Relaxed structures: CdGeI4

Hydrostatic pressure was applied to CdGeI4. The atoms and the lattice relaxed at each pressure.

CdGeI4 (C2/m), relaxed in r2SCAN+rVV10 (VASP):
{"group": "C2/m", "cell": {"a": 15.637, "b": 4.245, "c": 7.331, "beta": 117.68}, "sites": [["Cd", "2a", 0, 0, 0], ["Ge", "2d", 0, 0.5, 0.5], ["I", "4i", 0.1254, 0.5, 0.9588], ["I", "4i", 0.1262, 0, 0.4595]]}

CdGeI4 (C2/m), at 2 GPa, relaxed in r2SCAN+rVV10 (VASP):
{"group": "C2/m", "cell": {"a": 15.057, "b": 4.163, "c": 7.164, "beta": 118.04}, "sites": [["Cd", "2a", 0, 0, 0], ["Ge", "2d", 0, 0.5, 0.5], ["I", "4i", 0.1313, 0.5, 0.9638], ["I", "4i", 0.132, 0, 0.4662]]}

CdGeI4 (C2/m), at 2 GPa, relaxed in rev-vdW-DF2 (Quantum ESPRESSO):
{"group": "C2/m", "cell": {"a": 15.015, "b": 4.174, "c": 7.169, "beta": 118.06}, "sites": [["Cd", "2a", 0, 0, 0], ["Ge", "2d", 0, 0.5, 0.5], ["I", "4i", 0.1327, 0.5, 0.9651], ["I", "4i", 0.1335, 0, 0.4676]]}

CdGeI4 (C2/m), at 4 GPa, relaxed in r2SCAN+rVV10 (VASP):
{"group": "C2/m", "cell": {"a": 14.757, "b": 4.097, "c": 7.028, "beta": 117.98}, "sites": [["Cd", "2a", 0, 0, 0], ["Ge", "2d", 0, 0.5, 0.5], ["I", "4i", 0.1344, 0.5, 0.9662], ["I", "4i", 0.135, 0, 0.4698]]}

CdGeI4 (C2/m), at 4 GPa, relaxed in rev-vdW-DF2 (Quantum ESPRESSO):
{"group": "C2/m", "cell": {"a": 14.708, "b": 4.104, "c": 7.021, "beta": 117.93}, "sites": [["Cd", "2a", 0, 0, 0], ["Ge", "2d", 0, 0.5, 0.5], ["I", "4i", 0.1359, 0.5, 0.9676], ["I", "4i", 0.1366, 0, 0.4713]]}

CdGeI4 (C2/m), at 6 GPa, relaxed in r2SCAN+rVV10 (VASP):
{"group": "C2/m", "cell": {"a": 14.548, "b": 4.041, "c": 6.911, "beta": 117.79}, "sites": [["Cd", "2a", 0, 0, 0], ["Ge", "2d", 0, 0.5, 0.5], ["I", "4i", 0.1365, 0.5, 0.9676], ["I", "4i", 0.1371, 0, 0.4724]]}

CdGeI4 (C2/m), at 6 GPa, relaxed in rev-vdW-DF2 (Quantum ESPRESSO):
{"group": "C2/m", "cell": {"a": 14.501, "b": 4.045, "c": 6.895, "beta": 117.71}, "sites": [["Cd", "2a", 0, 0, 0], ["Ge", "2d", 0, 0.5, 0.5], ["I", "4i", 0.138, 0.5, 0.9692], ["I", "4i", 0.1387, 0, 0.4739]]}

CdGeI4 (C2/m), at 8 GPa, relaxed in r2SCAN+rVV10 (VASP):
{"group": "C2/m", "cell": {"a": 14.389, "b": 3.993, "c": 6.811, "beta": 117.6}, "sites": [["Cd", "2a", 0, 0, 0], ["Ge", "2d", 0, 0.5, 0.5], ["I", "4i", 0.1381, 0.5, 0.9687], ["I", "4i", 0.1386, 0, 0.4743]]}

CdGeI4 (C2/m), at 8 GPa, relaxed in rev-vdW-DF2 (Quantum ESPRESSO):
{"group": "C2/m", "cell": {"a": 14.344, "b": 3.994, "c": 6.786, "beta": 117.44}, "sites": [["Cd", "2a", 0, 0, 0], ["Ge", "2d", 0, 0.5, 0.5], ["I", "4i", 0.1396, 0.5, 0.9702], ["I", "4i", 0.1402, 0, 0.4758]]}
